Crystal record: Ti4VN5 (R-3m)

The starting structure is that of TiN (Fm-3m), with 1/5 of the Ti replaced by V in one ordered arrangement.

We optimised the atoms and lattice with plane-wave r2SCAN in VASP, keeping the symmetry. For comparison we relaxed it with PBEsol (VASP) and the machine-learned potential MACE-MPA-0.

Computing times, on virtual CPUs of a shared AMD EPYC server
Method | k-points | One run
r2SCAN (VASP) | 11×11×11 | 4.3 min on 8 CPUs
PBEsol (VASP) | 11×11×11 | 1.9 min on 6 CPUs
SCAN (VASP) | 11×11×11 | 5 min on 6 CPUs
MACE-MPA-0 | n/a | under 1 s on 1 CPU
One run is the wall time to compute the 10-atom cell from scratch, at fixed geometry with those k-points, plus any analysis of its bands, orbitals and charges, which differs between methods.

The density of states is a broadened average over interpolated bands, and can be 20% or more from the value at the Fermi level itself.

The crystal is trigonal (R-3m). Its primitive cell in extended XYZ format, in Å:
10
Lattice="0 0 2.9812 -0.3623 2.5563 1.4906 -11.9008 -2.5561 -1.4906" pbc="T T T"
N -8.691 0.506 2.981
N -6.132 0 1.491
N -3.572 -0.506 0
N -1.409 1.539 2.981
N -10.854 -1.538 0
Ti -9.794 -0.519 1.491
Ti -7.217 -1.023 0
Ti -5.046 1.023 2.981
Ti -2.47 0.519 1.491
V 0 0 0

At 0 K, MACE-MPA-0 finds no imaginary vibration in a supercell of 40 atoms.

Property | Method and value
Formation energy (eV/atom) | r2SCAN gives −1.819, PBEsol gives −1.804, MACE-MPA-0 gives −1.622
Volume per atom (Å³) | r2SCAN gives 9.35, PBEsol gives 9.13, MACE-MPA-0 gives 9.34
Bulk modulus (GPa) | MACE-MPA-0 gives 240
Density of states at E_F (states/eV per atom) | r2SCAN gives 0.45, PBEsol gives 0.45

It has no band gap in r2SCAN, and the states at the Fermi level are mainly Ti d and V d.